Crystal record: ZrTa3Si8 (Amm2)

This crystal was modelled from ZrTi3Si8 (Amm2; itself made from TiSi2 by substitution) by replacing Ti by Ta.

Method
We optimised the atoms and lattice with plane-wave r2SCAN in VASP, keeping the symmetry. For comparison we relaxed it with the machine-learned potential SevenNet-l3i5.

Computing times, on virtual CPUs of a shared server
Method | k-points | One run
r2SCAN (VASP) | 9×9×5 | not given
r2SCAN (GPAW) | 9×9×5 | 6.4 min on 8 CPUs
SevenNet-l3i5 | n/a | under 1 s on 1 CPU
One run is the wall time to compute the 12-atom cell from scratch, at fixed geometry with those k-points, plus any analysis of its bands, orbitals and charges, which differs between methods.

The density of states is a broadened average over interpolated bands, and can be 20% or more from the value at the Fermi level itself.

Structure
The crystal is orthorhombic (Amm2). Its primitive cell in extended XYZ format, in Å:
12
Lattice="0 3.5785 0 0 1.7893 7.1673 7.1685 0 0" pbc="T T T"
Si 3.584 3.579 6.302
Si 5.318 1.789 0.773
Si 3.584 1.789 3.585
Si 5.368 3.579 3.615
Si 0 3.579 6.358
Si 1.85 1.789 0.773
Si 0 1.789 3.64
Si 1.801 3.579 3.615
Ta 3.584 3.579 1.605
Ta 5.355 1.789 5.605
Ta 1.814 1.789 5.605
Zr 0 3.579 1.529

Stability
At 0 K, SevenNet-l3i5 finds no imaginary vibration in a supercell of 24 atoms.

Properties
Property | Method and value
Formation energy (eV/atom) | r2SCAN gives −0.338, SevenNet-l3i5 gives −0.479
Volume per atom (Å³) | r2SCAN gives 15.32, SevenNet-l3i5 gives 15.48
Bulk modulus (GPa) | SevenNet-l3i5 gives 168
Density of states within 0.4 eV of E_F (states/eV per atom) | r2SCAN gives 0.38

It has no band gap in r2SCAN.